SnMo3S2Se4Te2 (P3m1)

SnMo3S2Se4Te2 was modelled from WMo3S2Se4Te2 (P3m1) by replacing W by Sn.

How was it computed?
rev-vdW-DF2: plane-wave DFT (VASP), gave the structure
HSE06+D3(BJ): hybrid DFT (VASP), at the rev-vdW-DF2 geometry

Computing times, on virtual CPUs of a shared Intel Xeon server
Method | k-points | One run
rev-vdW-DF2 (VASP) | 11×11×1 | not given
r2SCAN+D3(BJ) (GPAW) | 11×11×1 | 3.5 min on 8 CPUs
HSE06+D3(BJ) (VASP) | 10×10×1 | not given
One run is the wall time to compute the 12-atom cell from scratch, at fixed geometry with those k-points, plus any analysis of its bands, orbitals and charges, which differs between methods. HSE06+D3(BJ) (VASP) takes its exact exchange from every second k-point along each axis.

A machine-learned potential finds that this structure, once disturbed, distorts and gains at least 17 meV per atom. The formation energy's elemental references include the S8 molecule. HSE06+D3(BJ) tends to make a metal's bands too wide and its moments too large, so a GGA is often nearer to measurement. The density of states is a broadened average over interpolated bands, and can be 20% or more from the value at the Fermi level itself.

Where are the atoms?
The crystal is trigonal (P3m1). Its primitive cell in fractional coordinates:
a, b, c = 3.289, 3.289, 28.1 Å; α, β, γ = 90°, 90°, 120°
S 0 0 0.2128
S 0 0 0.3218
Se 0 0 0.6635
Se 0 0 0.7833
Se 0.3333 0.6667 0.4314
Se 0.3333 0.6667 0.5512
Mo 0 0 0.4913
Mo 0.3333 0.6667 0.2674
Mo 0.3333 0.6667 0.7233
Te 0.3333 0.6667 0.0959
Te 0.3333 0.6667 0.9035
Sn 0 0 0.9997

What does the calculation predict?
Method | Formation energy (eV/atom) | Volume per atom (Å³) | Density of states within 0.4 eV of E_F (states/eV per atom)
rev-vdW-DF2 | −0.552 | 21.94 | 0.22
HSE06+D3(BJ) | n/a | n/a | 0.15

It has no band gap in rev-vdW-DF2. It has none in HSE06+D3(BJ) either.